Relaxed structures: CoSi

In CoSi, one Si atom in 16 was replaced by As, Sn or Bi. All runs used one cell of 32 atoms, in which the atoms and the lattice relaxed.

As substituting for Si in CoSi (P213), 1 in 16, relaxed in PBE (VASP):
{"group": "R3", "cell": {"a": 12.569, "c": 7.697}, "sites": [["As", "3a", 0, 0, 0.4082], ["Co", "3a", 0, 0, 0.1034], ["Co", "9b", 0.0012, 0.5011, 0.1049], ["Co", "9b", 0.0131, 0.1325, 0.6337], ["Co", "9b", 0.0136, 0.6306, 0.6314], ["Co", "9b", 0.0344, 0.2152, 0.9642], ["Co", "9b", 0.1795, 0.4644, 0.9648], ["Si", "9b", 0.0521, 0.3544, 0.1975], ["Si", "9b", 0.0534, 0.853, 0.1938], ["Si", "9b", 0.1358, 0.1146, 0.8651], ["Si", "9b", 0.1429, 0.6987, 0.201], ["Si", "9b", 0.1666, 0.3339, 0.7398]]}

Sn substituting for Si in CoSi (P213), 1 in 16, relaxed in PBE (VASP):
{"group": "R3", "cell": {"a": 12.611, "c": 7.795}, "sites": [["Co", "3a", 0, 0, 0.0904], ["Co", "9b", 0.0025, 0.503, 0.1062], ["Co", "9b", 0.0117, 0.6293, 0.6318], ["Co", "9b", 0.013, 0.1375, 0.6433], ["Co", "9b", 0.0341, 0.2142, 0.9653], ["Co", "9b", 0.1736, 0.4575, 0.9598], ["Si", "9b", 0.0002, 0.5007, 0.4059], ["Si", "9b", 0.0516, 0.3555, 0.1957], ["Si", "9b", 0.0543, 0.8541, 0.1917], ["Si", "9b", 0.1372, 0.1159, 0.8647], ["Si", "9b", 0.1437, 0.7004, 0.203], ["Sn", "3a", 0, 0, 0.4073]]}

Bi substituting for Si in CoSi (P213), 1 in 16, relaxed in PBE (VASP):
{"group": "R3", "cell": {"a": 12.667, "c": 7.83}, "sites": [["Bi", "3a", 0, 0, 0.9084], ["Co", "3a", 0, 0, 0.5879], ["Co", "9b", 0.0039, 0.5045, 0.607], ["Co", "9b", 0.0115, 0.6279, 0.1317], ["Co", "9b", 0.0117, 0.1384, 0.1456], ["Co", "9b", 0.0333, 0.2139, 0.4645], ["Co", "9b", 0.172, 0.4563, 0.4588], ["Si", "9b", 0.0511, 0.3556, 0.6946], ["Si", "9b", 0.0557, 0.8529, 0.6877], ["Si", "9b", 0.1377, 0.1165, 0.3655], ["Si", "9b", 0.141, 0.7014, 0.7066], ["Si", "9b", 0.1663, 0.8328, 0.2393]]}
